Computed properties of ZnTa2O6 (C2/m)

ZnTa2O6 was built from ZnV2O6 (C2/m) by replacing V by Ta.

We optimised the atoms and lattice with plane-wave r2SCAN in VASP, keeping the symmetry. We then ran the hybrid HSEsol (VASP) on the result. For comparison we relaxed it with PBEsol (VASP).

Computing times, on virtual CPUs of a shared server
Method | k-points | One run
r2SCAN (VASP) | 7×7×4 | not given
r2SCAN (GPAW) | 7×7×4 | 8.5 min on 8 CPUs
PBEsol (VASP) | 7×7×4 | not given
mBJ (VASP) | 7×7×4 | not given
HSEsol (VASP) | 4×4×2 | not given
One run is the wall time to compute the 9-atom cell from scratch, at fixed geometry with those k-points, plus any analysis of its bands, orbitals and charges, which differs between methods.

A machine-learned potential finds that this structure, once disturbed, distorts and gains at least 25 meV per atom.

Property | r2SCAN | HSEsol | PBEsol
Band gap (eV) | 4.36 | 5.44 | 3.74
Formation energy (eV/atom) | −2.737 | n/a | −2.532
Volume per atom (Å³) | 12.28 | n/a | 12.19
Harmonic-mean electron mass (m_e) | 0.927 | n/a | 0.879

In r2SCAN the gap is indirect; the valence edge is mainly O p and Zn d; the conduction edge is mainly Ta d and Zn s. Local-orbital PBE in the program CP2K has no result, as its relaxation didn't settle in 14 steps.

At 0 K, the machine-learned potential PET-MAD-S 1.6 finds it unstable, with imaginary vibration at the zone centre (down to 114i cm⁻¹).

The crystal is monoclinic (C2/m). Its primitive cell in extended XYZ format, in Å:
9
Lattice="-1.8925 4.9164 0.0238 1.8925 4.9164 0.0238 0 -2.6542 -5.9509" pbc="T T T"
O 0 8.943 -1.688
O 0 -1.765 -4.215
O 0 6.206 -0.499
O 0 0.973 -5.404
O 0 5.34 -3.353
O 0 1.838 -2.55
Ta 0 7.102 -2.068
Ta 0 0.077 -3.835
Zn 0 0 0

Ta has 6 O at 1.81 to 2.31 Å; Zn has 6 O at 1.95 to 2.35 Å.